Relaxed structures: Pb2SSe

One point defect at a time was put into Pb2SSe: Pb vacancy; Li interstitial. The perfect cell has 28 atoms. Its lattice was held, and the atoms relaxed.

A neutral Li interstitial in Pb2SSe (R-3m), 28-atom cell, relaxed in PBEsol (GPAW):
{"group": "R3", "cell": {"a": 11.215, "c": 20.758}, "sites": [["Li", "3a", 0, 0, 0.6484], ["Pb", "3a", 0, 0, 0.2729], ["Pb", "3a", 0, 0, 0.7911], ["Pb", "9b", 0.0417, 0.2399, 0.9425], ["Pb", "9b", 0.0524, 0.2391, 0.4503], ["Pb", "9b", 0.1235, 0.7228, 0.2714], ["Pb", "9b", 0.1438, 0.7156, 0.7779], ["S", "3a", 0, 0, 0.5308], ["S", "9b", 0.0453, 0.2357, 0.1926], ["S", "9b", 0.1406, 0.71, 0.5287], ["Se", "3a", 0, 0, 0.0265], ["Se", "9b", 0.0454, 0.2327, 0.6944], ["Se", "9b", 0.1502, 0.7196, 0.0291]]}
